ScNi5Ga7 (Imm2)

The starting structure is a calculated one from the Alexandria database (agm006068949).

The geometry is from r2SCAN (our DFT code, 500 eV cutoff) under symmetry constraints. Single-point runs followed with the hybrid HSE06 (our DFT code). Values from PBEsol (our DFT code) and the machine-learned potential SevenNet-0 follow a separate relaxation.

Computing times, on virtual CPUs of a shared AMD EPYC server
Method | k-points | One run
r2SCAN (our DFT code) | 7×7×7 | 3.2 min on 1 CPU
r2SCAN (VASP) | 7×7×7 | not given
PBEsol (our DFT code) | 7×7×7 | 2.1 min on 1 CPU
r2SCAN+rVV10 (our DFT code) | 7×7×7 | 2 min on 1 CPU
HSE06 (our DFT code) | 7×7×7 | 1.8 min on 16 CPUs
HISS (our DFT code) | 7×7×7 | 2 min on 16 CPUs
SevenNet-0 | n/a | under 1 s on 1 CPU
One run is the wall time to compute the 13-atom cell from scratch, at fixed geometry with those k-points, plus any analysis of its bands, orbitals and charges, which differs between methods.

The properties listed below are for a state with no moment on Ni. HSE06 tends to make a metal's bands too wide and its moments too large, so a GGA is often nearer to measurement. The density of states is a broadened average over interpolated bands, and can be 20% or more from the value at the Fermi level itself. A review of the runs doubts the density of states, as the average over energy may be far from the value at the Fermi level itself, and can even change the other way.

Formation energy (eV/atom): r2SCAN gives −0.449, PBEsol gives −0.491, SevenNet-0 gives −0.452
Bulk modulus (GPa): PBEsol gives 143, SevenNet-0 gives 125
Density of states within 0.4 eV of E_F (states/eV per atom): r2SCAN gives 0.47, PBEsol gives 0.51, HSE06 gives 0.33
Shear modulus (GPa): PBEsol gives 70, SevenNet-0 gives 31

At 0 K, PBEsol finds no imaginary vibration at the zone centre.

Orthorhombic, Imm2 (No. 44), with a = 4.987 Å, b = 8.489 Å, c = 8.252 Å
Sc 2a (0, 0, 0.998)
Ni 2b (0, 1/2, 0.266), 8e (0.253, 0.240, 0.249)
Ga 2a (0, 0, 0.351), 2a (0, 0, 0.665), 2b (1/2, 0, 0.232), 4d (0, 0.304, 0.488), 4d (0, 0.339, 0.015)